Relaxed structures: Ti3W2Zn

The outermost plane of Ti on both faces of a (110) film of Ti3W2Zn was replaced by V, Zr or Hf. The film has 24 atoms in its cell. They relaxed, at the in-plane lattice that an earlier step gave it.

A (110) film of Ti3W2Zn, about 9 Å thick, relaxed in PBEsol:
24
Lattice="9.1927 0 0 0 4.4919 0 0 0 19.7378" pbc="T T F"
Zn 4.596 0 6.495
Ti 2.94 2.246 6.521
Ti 6.253 2.246 6.521
W 1.504 0 6.615
W 7.689 0 6.615
Ti 0 2.246 6.633
Ti 3.042 0 8.728
Ti 6.15 0 8.728
Zn 4.596 2.246 8.701
Ti 0 0 8.796
W 1.601 2.246 8.764
W 7.592 2.246 8.764
Ti 0 2.246 10.942
W 1.601 0 10.974
Zn 4.596 0 11.037
W 7.592 0 10.974
Ti 3.042 2.246 11.01
Ti 6.15 2.246 11.01
Ti 0 0 13.105
W 1.504 2.246 13.123
W 7.689 2.246 13.123
Ti 2.94 0 13.217
Ti 6.253 0 13.217
Zn 4.596 2.246 13.243

A (110) film of Ti3W2Zn, about 9 Å thick, relaxed in r2SCAN:
24
Lattice="9.1927 0 0 0 4.4919 0 0 0 19.7378" pbc="T T F"
Zn 4.596 0 6.459
Ti 2.955 2.246 6.488
Ti 6.238 2.246 6.488
W 1.51 0 6.552
W 7.683 0 6.552
Ti 0 2.246 6.597
Ti 3.033 0 8.711
Ti 6.16 0 8.711
W 1.599 2.246 8.75
Zn 4.596 2.246 8.692
W 7.594 2.246 8.75
Ti 0 0 8.778
W 1.599 0 10.988
Zn 4.596 0 11.045
W 7.594 0 10.988
Ti 0 2.246 10.96
Ti 3.033 2.246 11.026
Ti 6.16 2.246 11.026
Ti 0 0 13.141
Ti 2.955 0 13.249
Ti 6.238 0 13.249
W 1.51 2.246 13.186
W 7.683 2.246 13.186
Zn 4.596 2.246 13.279

A (110) film of Ti3W2Zn, about 9 Å thick, with V for the outermost Ti, spin-polarized, relaxed in PBEsol:
24
Lattice="9.1927 0 0 0 4.4919 0 0 0 19.7489" pbc="T T F"
Zn 4.596 0 6.48
W 1.482 0 6.631
W 7.711 0 6.631
V 2.852 2.246 6.71
V 6.34 2.246 6.71
V 0 2.246 6.771
Ti 3.064 0 8.703
Ti 6.129 0 8.703
Zn 4.596 2.246 8.741
Ti 0 0 8.792
W 1.583 2.246 8.754
W 7.609 2.246 8.754
W 1.583 0 10.995
Zn 4.596 0 11.008
W 7.609 0 10.995
Ti 0 2.246 10.957
Ti 3.064 2.246 11.046
Ti 6.129 2.246 11.046
V 0 0 12.977
V 2.852 0 13.039
V 6.34 0 13.039
W 1.482 2.246 13.118
W 7.711 2.246 13.118
Zn 4.596 2.246 13.269

A (110) film of Ti3W2Zn, about 9 Å thick, with V for the outermost Ti, spin-polarized, relaxed in r2SCAN (doubtful):
24
Lattice="9.1927 0 0 0 4.4919 0 0 0 19.7489" pbc="T T F"
Zn 4.596 0 6.373
W 1.531 0 6.57
W 7.662 0 6.57
V 2.952 2.246 6.63
V 6.241 2.246 6.63
V 0 2.246 6.745
Ti 3.051 0 8.681
Ti 6.142 0 8.681
W 1.577 2.246 8.749
W 7.616 2.246 8.749
Ti 0 0 8.755
Zn 4.596 2.246 8.772
W 1.577 0 11
Zn 4.596 0 10.976
W 7.616 0 11
Ti 0 2.246 10.994
Ti 3.051 2.246 11.068
Ti 6.142 2.246 11.068
V 0 0 13.004
V 2.952 0 13.119
V 6.241 0 13.119
W 1.531 2.246 13.179
W 7.662 2.246 13.179
Zn 4.596 2.246 13.375

A (110) film of Ti3W2Zn, about 9 Å thick, with Zr for the outermost Ti, relaxed in PBEsol:
24
Lattice="9.1927 0 0 0 4.4919 0 0 0 19.7489" pbc="T T F"
Zr 3.053 2.246 6.259
Zr 6.14 2.246 6.259
Zr 0 2.246 6.411
Zn 4.596 0 6.544
W 1.564 0 6.627
W 7.629 0 6.627
Zn 4.596 2.246 8.715
Ti 0 0 8.778
Ti 3.043 0 8.765
Ti 6.15 0 8.765
W 1.6 2.246 8.775
W 7.593 2.246 8.775
W 1.6 0 10.974
Zn 4.596 0 11.034
W 7.593 0 10.974
Ti 0 2.246 10.971
Ti 3.043 2.246 10.984
Ti 6.15 2.246 10.984
W 1.564 2.246 13.122
W 7.629 2.246 13.122
Zn 4.596 2.246 13.205
Zr 0 0 13.338
Zr 3.053 0 13.49
Zr 6.14 0 13.49

A (110) film of Ti3W2Zn, about 9 Å thick, with Zr for the outermost Ti, relaxed in r2SCAN:
24
Lattice="9.1927 0 0 0 4.4919 0 0 0 19.7489" pbc="T T F"
Zr 3.056 2.246 6.193
Zr 6.137 2.246 6.193
Zr 0 2.246 6.346
Zn 4.596 0 6.529
W 1.56 0 6.587
W 7.633 0 6.587
Zn 4.596 2.246 8.69
Ti 0 0 8.765
Ti 3.04 0 8.76
Ti 6.153 0 8.76
W 1.596 2.246 8.756
W 7.596 2.246 8.756
W 1.596 0 10.993
W 7.596 0 10.993
Ti 0 2.246 10.984
Ti 3.04 2.246 10.989
Ti 6.153 2.246 10.989
Zn 4.596 0 11.059
W 1.56 2.246 13.162
Zn 4.596 2.246 13.22
W 7.633 2.246 13.162
Zr 0 0 13.403
Zr 3.056 0 13.556
Zr 6.137 0 13.556

A (110) film of Ti3W2Zn, about 9 Å thick, with Hf for the outermost Ti, relaxed in PBEsol:
24
Lattice="9.1927 0 0 0 4.4919 0 0 0 19.7489" pbc="T T F"
Hf 3.056 2.246 6.325
Hf 6.137 2.246 6.325
Hf 0 2.246 6.449
Zn 4.596 0 6.458
W 1.554 0 6.619
W 7.639 0 6.619
Ti 3.046 0 8.728
Ti 6.147 0 8.728
Ti 0 0 8.775
W 1.607 2.246 8.788
Zn 4.596 2.246 8.763
W 7.586 2.246 8.788
W 1.607 0 10.961
Zn 4.596 0 10.986
W 7.586 0 10.961
Ti 0 2.246 10.974
Ti 3.046 2.246 11.021
Ti 6.147 2.246 11.021
W 1.554 2.246 13.13
W 7.639 2.246 13.13
Hf 0 0 13.3
Zn 4.596 2.246 13.291
Hf 3.056 0 13.424
Hf 6.137 0 13.424

A (110) film of Ti3W2Zn, about 9 Å thick, with Hf for the outermost Ti, relaxed in r2SCAN:
24
Lattice="9.1927 0 0 0 4.4919 0 0 0 19.7489" pbc="T T F"
Hf 3.058 2.246 6.286
Hf 6.134 2.246 6.286
Zn 4.596 0 6.417
Hf 0 2.246 6.404
W 1.555 0 6.57
W 7.638 0 6.57
Ti 3.042 0 8.71
Ti 6.151 0 8.71
Ti 0 0 8.758
W 1.602 2.246 8.776
Zn 4.596 2.246 8.761
W 7.591 2.246 8.776
W 1.602 0 10.973
Zn 4.596 0 10.987
W 7.591 0 10.973
Ti 0 2.246 10.991
Ti 3.042 2.246 11.039
Ti 6.151 2.246 11.039
W 1.555 2.246 13.179
W 7.638 2.246 13.179
Hf 0 0 13.345
Zn 4.596 2.246 13.332
Hf 3.058 0 13.463
Hf 6.134 0 13.463
